Crystal record: NiZnPb2 (P-3m1)

This crystal was modelled from NiZnSn2 (P-3m1; itself made from SnCu by substitution) by replacing Sn by Pb.

Method
PBEsol: plane-wave DFT (our DFT code), gave the structure
PET-OMat-S: machine-learned potential, relaxed for itself

Computing times, on virtual CPUs of a shared Intel Xeon (Granite Rapids) server
Method | k-points | One run
PBEsol (our DFT code) | 11×11×8 | 57 s on 1 CPU
TPSS (VASP) | 11×11×8 | not given
PET-OMat-S | n/a | under 1 s on 1 CPU
One run is the wall time to compute the 4-atom cell from scratch, at fixed geometry with those k-points, plus any analysis of its bands, orbitals and charges, which differs between methods.

The density of states is a broadened average over interpolated bands, and can be 20% or more from the value at the Fermi level itself. The properties listed below are for a state with no moment on Ni. The Fermi velocity is from interpolated bands, which at times puts it 10 to 20% too low.

Structure
Trigonal, P-3m1 (No. 164), with a = 4.351 Å, c = 5.041 Å
Ni 1b (0, 0, 1/2)
Zn 1a (0, 0, 0)
Pb 2d (1/3, 2/3, 0.285)

Properties
Formation energy (eV/atom): PBEsol gives 0.062, PET-OMat-S gives 0.062
Volume per atom (Å³): PBEsol gives 20.66, PET-OMat-S gives 22.00
Bulk modulus (GPa): PBEsol gives 69, PET-OMat-S gives 58
Density of states at E_F (states/eV per atom): PBEsol gives 0.39
Shear modulus (GPa): PBEsol gives 28, PET-OMat-S gives 22
Debye temperature from elasticity (K): PBEsol gives 196, PET-OMat-S gives 175
Highest phonon at Γ (cm⁻¹): PBEsol gives 202, PET-OMat-S gives 207
Mean Fermi velocity (10⁵ m/s): PBEsol gives 8.9

It has no band gap in PBEsol, and the states at the Fermi level are mainly Pb p and Ni d.

Stability
At 0 K, PBEsol finds no imaginary vibration at the zone centre. In PBEsol it is unstable against its elements.